Relaxed structures: TaNbVN3

Biaxial strain was applied to TaNbVN3 in the (100) plane. Positive strain is tensile. Indices refer to the conventional cell of the ordered crystal (Pm). The atoms and the rest of the lattice relaxed, so that the only stress is the imposed one.

TaNbVN3 (Pm), relaxed in PBE (VASP):
{"group": "Pm", "cell": {"a": 5.005, "b": 2.903, "c": 8.459, "beta": 90.01}, "sites": [["N", "1a", 0.8267, 0, 0.0001], ["N", "1a", 0.8291, 0, 0.6738], ["N", "1a", 0.8306, 0, 0.3262], ["N", "1b", 0.3349, 0.5, 0.3292], ["N", "1b", 0.3366, 0.5, 0.6703], ["N", "1b", 0.3412, 0.5, 0.0006], ["Nb", "1a", 0.1655, 0, 0.8349], ["Nb", "1b", 0.6673, 0.5, 0.4999], ["Ta", "1a", 0.1644, 0, 0.1645], ["Ta", "1a", 0.1658, 0, 0.5005], ["V", "1b", 0.6685, 0.5, 0.8375], ["V", "1b", 0.6694, 0.5, 0.1626]]}

TaNbVN3 (Pm), -2.4% biaxial strain in the (100) plane, relaxed in r2SCAN (VASP):
{"group": "Pm", "cell": {"a": 5.057, "b": 2.824, "c": 8.231, "beta": 90.02}, "sites": [["N", "1a", 0.8257, 0, 0.0001], ["N", "1a", 0.8286, 0, 0.6748], ["N", "1a", 0.8305, 0, 0.3253], ["N", "1b", 0.3365, 0.5, 0.3294], ["N", "1b", 0.3386, 0.5, 0.67], ["N", "1b", 0.3436, 0.5, 0.0006], ["Nb", "1a", 0.1647, 0, 0.8349], ["Nb", "1b", 0.6664, 0.5, 0.4998], ["Ta", "1a", 0.1636, 0, 0.1645], ["Ta", "1a", 0.1646, 0, 0.5004], ["V", "1b", 0.668, 0.5, 0.8378], ["V", "1b", 0.6692, 0.5, 0.1623]]}

TaNbVN3 (Pm), -2.4% biaxial strain in the (100) plane, relaxed in PBE (VASP):
{"group": "Pm", "cell": {"a": 5.075, "b": 2.834, "c": 8.256, "beta": 90.02}, "sites": [["N", "1a", 0.8255, 0, 0], ["N", "1a", 0.8285, 0, 0.6746], ["N", "1a", 0.8302, 0, 0.3255], ["N", "1b", 0.3371, 0.5, 0.3295], ["N", "1b", 0.3391, 0.5, 0.6702], ["N", "1b", 0.3441, 0.5, 0.0004], ["Nb", "1a", 0.1647, 0, 0.8349], ["Nb", "1b", 0.6663, 0.5, 0.4999], ["Ta", "1a", 0.1636, 0, 0.1644], ["Ta", "1a", 0.1646, 0, 0.5005], ["V", "1b", 0.6676, 0.5, 0.8377], ["V", "1b", 0.6688, 0.5, 0.1623]]}

TaNbVN3 (Pm), -1.2% biaxial strain in the (100) plane, relaxed in r2SCAN (VASP):
{"group": "Pm", "cell": {"a": 5.022, "b": 2.859, "c": 8.333, "beta": 90.01}, "sites": [["N", "1a", 0.8263, 0, 0.0001], ["N", "1a", 0.8289, 0, 0.6744], ["N", "1a", 0.8307, 0, 0.3256], ["N", "1b", 0.3353, 0.5, 0.3292], ["N", "1b", 0.3373, 0.5, 0.6701], ["N", "1b", 0.342, 0.5, 0.0007], ["Nb", "1a", 0.1651, 0, 0.8349], ["Nb", "1b", 0.6669, 0.5, 0.4998], ["Ta", "1a", 0.164, 0, 0.1645], ["Ta", "1a", 0.1653, 0, 0.5004], ["V", "1b", 0.6686, 0.5, 0.8377], ["V", "1b", 0.6696, 0.5, 0.1624]]}

TaNbVN3 (Pm), -1.2% biaxial strain in the (100) plane, relaxed in PBE (VASP):
{"group": "Pm", "cell": {"a": 5.04, "b": 2.869, "c": 8.357, "beta": 90.02}, "sites": [["N", "1a", 0.8261, 0, 0], ["N", "1a", 0.8287, 0, 0.6743], ["N", "1a", 0.8303, 0, 0.3259], ["N", "1b", 0.3359, 0.5, 0.3294], ["N", "1b", 0.3377, 0.5, 0.6702], ["N", "1b", 0.3426, 0.5, 0.0005], ["Nb", "1a", 0.1652, 0, 0.8349], ["Nb", "1b", 0.6669, 0.5, 0.4999], ["Ta", "1a", 0.1641, 0, 0.1644], ["Ta", "1a", 0.1653, 0, 0.5005], ["V", "1b", 0.6681, 0.5, 0.8376], ["V", "1b", 0.6693, 0.5, 0.1625]]}

TaNbVN3 (Pm), +1.2% biaxial strain in the (100) plane, relaxed in r2SCAN (VASP):
{"group": "Pm", "cell": {"a": 4.957, "b": 2.928, "c": 8.535, "beta": 90.01}, "sites": [["N", "1a", 0.8278, 0, 0.0003], ["N", "1a", 0.8299, 0, 0.6735], ["N", "1a", 0.8315, 0, 0.3263], ["N", "1b", 0.3335, 0.5, 0.3289], ["N", "1b", 0.3354, 0.5, 0.6702], ["N", "1b", 0.3397, 0.5, 0.001], ["Nb", "1a", 0.1657, 0, 0.8349], ["Nb", "1b", 0.6673, 0.5, 0.4998], ["Ta", "1a", 0.1644, 0, 0.1646], ["Ta", "1a", 0.166, 0, 0.5004], ["V", "1b", 0.669, 0.5, 0.8375], ["V", "1b", 0.6698, 0.5, 0.1626]]}

TaNbVN3 (Pm), +1.2% biaxial strain in the (100) plane, relaxed in PBE (VASP):
{"group": "Pm", "cell": {"a": 4.973, "b": 2.938, "c": 8.56, "beta": 90.01}, "sites": [["N", "1a", 0.8274, 0, 0.0001], ["N", "1a", 0.8296, 0, 0.6734], ["N", "1a", 0.831, 0, 0.3266], ["N", "1b", 0.334, 0.5, 0.329], ["N", "1b", 0.3357, 0.5, 0.6704], ["N", "1b", 0.3401, 0.5, 0.0007], ["Nb", "1a", 0.1658, 0, 0.8349], ["Nb", "1b", 0.6675, 0.5, 0.4999], ["Ta", "1a", 0.1646, 0, 0.1645], ["Ta", "1a", 0.1662, 0, 0.5004], ["V", "1b", 0.6686, 0.5, 0.8374], ["V", "1b", 0.6694, 0.5, 0.1627]]}

TaNbVN3 (Pm), +2.4% biaxial strain in the (100) plane, relaxed in r2SCAN (VASP):
{"group": "Pm", "cell": {"a": 4.929, "b": 2.963, "c": 8.636, "beta": 90.01}, "sites": [["N", "1a", 0.8285, 0, 0.0003], ["N", "1a", 0.8305, 0, 0.6731], ["N", "1a", 0.832, 0, 0.3267], ["N", "1b", 0.3331, 0.5, 0.3286], ["N", "1b", 0.3348, 0.5, 0.6702], ["N", "1b", 0.3388, 0.5, 0.0011], ["Nb", "1a", 0.1657, 0, 0.8349], ["Nb", "1b", 0.6674, 0.5, 0.4998], ["Ta", "1a", 0.1645, 0, 0.1647], ["Ta", "1a", 0.1662, 0, 0.5003], ["V", "1b", 0.669, 0.5, 0.8375], ["V", "1b", 0.6696, 0.5, 0.1627]]}

TaNbVN3 (Pm), +2.4% biaxial strain in the (100) plane, relaxed in PBE (VASP):
{"group": "Pm", "cell": {"a": 4.945, "b": 2.973, "c": 8.662, "beta": 90.01}, "sites": [["N", "1a", 0.8281, 0, 0.0002], ["N", "1a", 0.8302, 0, 0.6729], ["N", "1a", 0.8316, 0, 0.327], ["N", "1b", 0.3335, 0.5, 0.3287], ["N", "1b", 0.3351, 0.5, 0.6705], ["N", "1b", 0.3391, 0.5, 0.0008], ["Nb", "1a", 0.1659, 0, 0.8349], ["Nb", "1b", 0.6677, 0.5, 0.4999], ["Ta", "1a", 0.1647, 0, 0.1645], ["Ta", "1a", 0.1665, 0, 0.5004], ["V", "1b", 0.6685, 0.5, 0.8373], ["V", "1b", 0.6693, 0.5, 0.1627]]}

TaNbVN3 (Pm), +2.4% biaxial strain in the (100) plane, other dimensions held, relaxed in r2SCAN (VASP):
{"group": "Pm", "cell": {"a": 4.988, "b": 2.963, "c": 8.636, "beta": 90.01}, "sites": [["N", "1a", 0.8292, 0, 0.0004], ["N", "1a", 0.831, 0, 0.6729], ["N", "1a", 0.8326, 0, 0.3268], ["N", "1b", 0.3327, 0.5, 0.3289], ["N", "1b", 0.3346, 0.5, 0.6699], ["N", "1b", 0.3383, 0.5, 0.0012], ["Nb", "1a", 0.1654, 0, 0.8348], ["Nb", "1b", 0.6672, 0.5, 0.4998], ["Ta", "1a", 0.164, 0, 0.1647], ["Ta", "1a", 0.1659, 0, 0.5003], ["V", "1b", 0.6692, 0.5, 0.8375], ["V", "1b", 0.6699, 0.5, 0.1626]]}

TaNbVN3 (Pm), +2.4% biaxial strain in the (100) plane, other dimensions held, relaxed in PBE (VASP):
{"group": "Pm", "cell": {"a": 5.005, "b": 2.973, "c": 8.662, "beta": 90.01}, "sites": [["N", "1a", 0.8288, 0, 0.0002], ["N", "1a", 0.8307, 0, 0.6727], ["N", "1a", 0.8322, 0, 0.3272], ["N", "1b", 0.3332, 0.5, 0.329], ["N", "1b", 0.335, 0.5, 0.6701], ["N", "1b", 0.3387, 0.5, 0.0009], ["Nb", "1a", 0.1655, 0, 0.8349], ["Nb", "1b", 0.6674, 0.5, 0.4998], ["Ta", "1a", 0.1642, 0, 0.1646], ["Ta", "1a", 0.1661, 0, 0.5004], ["V", "1b", 0.6687, 0.5, 0.8374], ["V", "1b", 0.6695, 0.5, 0.1627]]}
